Relaxed structures: WMoS4

Sheets with different numbers of (100) layers were taken from layered WMoS4, stacked as in the bulk. Indices refer to the conventional cell of the ordered crystal (Pmma). On the hexagonal axes of the simpler crystal in which Mo and W aren't told apart, (100) is of the type {0001}. Each sheet stands free in vacuum, and its atoms and in-plane lattice relaxed.

WMoS4 (Pmma), relaxed in PBE+D3(BJ) (VASP):
{"group": "Pmma", "cell": {"a": 12.1, "b": 3.152, "c": 5.459}, "sites": [["Mo", "2e", 0.25, 0, 0.3322], ["S", "4i", 0.1203, 0, 0.6664], ["S", "4j", 0.1203, 0.5, 0.1664], ["W", "2f", 0.25, 0.5, 0.8341]]}

A sheet of WMoS4 (Pmma), 1 layer, relaxed in PBE+D3(BJ) (VASP):
6
Lattice="3.1563 0 0 0 5.4677 0 0 0 16.1392" pbc="T T F"
S 0 1.824 6.498
S 1.578 4.558 6.498
W 1.578 0.907 8.07
Mo 0 3.651 8.07
S 0 1.824 9.641
S 1.578 4.558 9.641

A sheet of WMoS4 (Pmma), 2 layers, relaxed in PBE+D3(BJ) (VASP):
12
Lattice="3.1539 0 0 0 5.4635 0 0 0 22.189" pbc="T T F"
S 0 1.822 6.486
S 1.577 4.554 6.486
W 1.577 0.906 8.057
Mo 0 3.648 8.057
S 0 1.822 9.627
S 1.577 4.554 9.627
S 1.577 0.91 12.562
S 0 3.642 12.562
Mo 0 1.816 14.132
W 1.577 4.557 14.132
S 1.577 0.91 15.703
S 0 3.641 15.703
